In8N7Sb (Cm)

This crystal was derived from In8N7As (Cm; itself made from InN by substitution) by replacing As by Sb.

How was it computed?
Structure relaxed by PBE in a DFT program. Relaxed separately: the machine-learned potential SevenNet-l3i5 and r2SCAN.

Computing times, on virtual CPUs of a shared Intel Xeon (Granite Rapids) server
Method | k-points | One run
PBE | 8×5×8 | 3.6 min on 4 CPUs
r2SCAN | 8×5×8 | 2.1 min on 6 CPUs
HSE06 | 5×3×5 | 5.1 min on 12 CPUs
SevenNet-l3i5 | n/a | under 1 s on 1 CPU
One run is the wall time to compute the 16-atom cell from scratch, at fixed geometry with those k-points, plus any analysis of its bands, orbitals and charges, which differs between methods.

The density of states is a broadened average over interpolated bands, and can be 20% or more from the value at the Fermi level itself. A review of the runs doubts the volume per atom from PBE and r2SCAN, as the k-mesh, or the interpolation on it, may be too coarse.

Where are the atoms?
The crystal is monoclinic (Cm). Its primitive cell in fractional coordinates:
a, b, c = 3.636, 6.47, 12.755 Å; α, β, γ = 75.51°, 98.19°, 90°
N 0.7144 0.6104 0.4288
N 0.092 0.5743 0.184
N 0.209 0.1417 0.418
N 0.5991 0.0621 0.1982
N 0.4804 0.859 0.9609
N 0.9769 0.3475 0.9538
N 0.3471 0.3204 0.6941
Sb 0.8356 0.8246 0.6712
In 0.623 0.6989 0.246
In 0.0022 0.658 0.0045
In 0.1197 0.225 0.2394
In 0.5089 0.1572 0.0178
In 0.3931 0.9901 0.7862
In 0.7235 0.9454 0.4469
In 0.8854 0.4083 0.7708
In 0.2498 0.4171 0.4995

What does the calculation predict?
Method | Formation energy (eV/atom) | Volume per atom (Å³) | Bulk modulus (GPa) | Density of states within 0.4 eV of E_F (states/eV per atom)
PBE | 0.249 | 17.96 | n/a | 0.09
SevenNet-l3i5 | 0.183 | 18.06 | 102 | n/a
r2SCAN | 0.063 | 17.40 | n/a | 0.07

It has no band gap in PBE. The tight-binding model GFN1-xTB has no result, as it relaxes the crystal to another structure.

What is known of its stability?
At 0 K, SevenNet-l3i5 finds no imaginary vibration in a supercell of 64 atoms. In PBE it is unstable against its elements.